Relaxed structures: Mo2Te3S

In a sheet of Mo2Te3S, every Mo atom was replaced by Ti, V or W. Each began in the structure of Mo2Te3S, and the atoms and the in-plane lattice relaxed within its symmetry.

A sheet of Mo2Te3S, relaxed in PBEsol (VASP):
6
Lattice="5.8705 0 0 0 3.4003 0 0 0 16.757" pbc="T T F"
Te 1.999 0 6.491
S 4.917 1.7 6.891
Mo 4 0 8.332
Mo 0.954 1.7 8.326
Te 1.994 0 10.137
Te 4.916 1.7 10.236

A sheet of Mo2Te3S, relaxed in PW91 (GPAW):
6
Lattice="5.9717 0 0 0 3.4573 0 0 0 16.757" pbc="T T F"
Te 2.034 0 6.491
S 5.001 1.729 6.891
Mo 4.071 0 8.335
Mo 0.968 1.729 8.326
Te 2.028 0 10.132
Te 5.002 1.729 10.239

A sheet of Ti2Te3S, relaxed in PBEsol (VASP):
6
Lattice="6.2704 0 0 0 3.397 0 0 0 16.7047" pbc="T T F"
Te 2.159 0 6.453
S 5.264 1.699 6.949
Ti 4.241 0 8.268
Ti 0.956 1.699 8.283
Te 2.149 0 10.138
Te 5.29 1.699 10.252

A sheet of Ti2Te3S, relaxed in PW91 (GPAW):
6
Lattice="6.2872 0 0 0 3.605 0 0 0 16.7047" pbc="T T F"
Te 2.152 0 6.489
S 5.259 1.802 6.972
Ti 4.283 0 8.261
Ti 1.007 1.802 8.283
Te 2.136 0 10.088
Te 5.277 1.802 10.25

A sheet of V2Te3S, spin-polarized, relaxed in PBEsol (VASP):
6
Lattice="5.9145 0 0 0 3.3963 0 0 0 16.6692" pbc="T T F"
Te 2.02 0 6.507
S 4.942 1.698 6.984
V 4.046 0 8.269
V 0.94 1.698 8.273
Te 2.007 0 10.031
Te 4.966 1.698 10.171

A sheet of V2Te3S, spin-polarized, relaxed in PW91 (GPAW):
6
Lattice="6.0408 0 0 0 3.4846 0 0 0 16.6692" pbc="T T F"
Te 2.063 0 6.514
S 5.051 1.742 6.967
V 4.135 0 8.278
V 0.961 1.742 8.269
Te 2.049 0 10.027
Te 5.066 1.742 10.179

A sheet of W2Te3S, relaxed in PBEsol (VASP):
6
Lattice="5.8778 0 0 0 3.4055 0 0 0 16.7829" pbc="T T F"
Te 2.002 0 6.516
S 4.921 1.703 6.907
W 4.012 0 8.361
W 0.949 1.703 8.354
Te 1.998 0 10.168
Te 4.922 1.703 10.277

A sheet of W2Te3S, relaxed in PW91 (GPAW):
6
Lattice="5.9761 0 0 0 3.4608 0 0 0 16.7829" pbc="T T F"
Te 2.036 0 6.517
S 5.003 1.73 6.909
W 4.082 0 8.364
W 0.962 1.73 8.353
Te 2.031 0 10.161
Te 5.004 1.73 10.278

A sheet of Ti2Te3S, held on the lattice of Mo2Te3S, relaxed in PBEsol (VASP):
6
Lattice="5.8712 0 0 0 3.3999 0 0 0 16.757" pbc="T T F"
Te 2.006 0 6.405
S 4.906 1.7 6.929
Ti 4.004 0 8.276
Ti 0.96 1.7 8.301
Te 1.981 0 10.2
Te 4.927 1.7 10.301

A sheet of Ti2Te3S, held on the lattice of Mo2Te3S, relaxed in PW91 (GPAW):
6
Lattice="5.9723 0 0 0 3.4569 0 0 0 16.757" pbc="T T F"
Te 2.042 0 6.41
S 4.991 1.728 6.931
Ti 4.067 0 8.277
Ti 0.972 1.728 8.297
Te 2.02 0 10.187
Te 5.014 1.728 10.31
